Relaxed structures: K2GeF6

A uniaxial stress strained K2GeF6 along [0001]. Positive strain is tensile. The atoms and the rest of the lattice relaxed, so that the only stress is the imposed one.

K2GeF6 (P-3m1), -1% uniaxial strain along [0001], relaxed in PBEsol (VASP):
{"group": "P-3m1", "cell": {"a": 5.639, "c": 4.597}, "sites": [["F", "6i", 0.1546, 0.3092, 0.221], ["Ge", "1a", 0, 0, 0], ["K", "2d", "1/3", "2/3", 0.7046]]}

K2GeF6 (P-3m1), -0.5% uniaxial strain along [0001], relaxed in PBEsol (VASP):
{"group": "P-3m1", "cell": {"a": 5.634, "c": 4.62}, "sites": [["F", "6i", 0.1546, 0.3093, 0.2203], ["Ge", "1a", 0, 0, 0], ["K", "2d", "1/3", "2/3", 0.7041]]}

K2GeF6 (P-3m1), +0.5% uniaxial strain along [0001], relaxed in PBEsol (VASP):
{"group": "P-3m1", "cell": {"a": 5.624, "c": 4.666}, "sites": [["F", "6i", 0.1547, 0.3094, 0.2187], ["Ge", "1a", 0, 0, 0], ["K", "2d", "1/3", "2/3", 0.7034]]}

K2GeF6 (P-3m1), +1% uniaxial strain along [0001], relaxed in PBEsol (VASP):
{"group": "P-3m1", "cell": {"a": 5.62, "c": 4.689}, "sites": [["F", "6i", 0.1547, 0.3094, 0.218], ["Ge", "1a", 0, 0, 0], ["K", "2d", "1/3", "2/3", 0.7032]]}

K2GeF6 (P-3m1), +1% uniaxial strain along [0001], other dimensions held, relaxed in PBEsol (VASP):
{"group": "P-3m1", "cell": {"a": 5.629, "c": 4.689}, "sites": [["F", "6i", 0.1545, 0.309, 0.2179], ["Ge", "1a", 0, 0, 0], ["K", "2d", "1/3", "2/3", 0.7035]]}
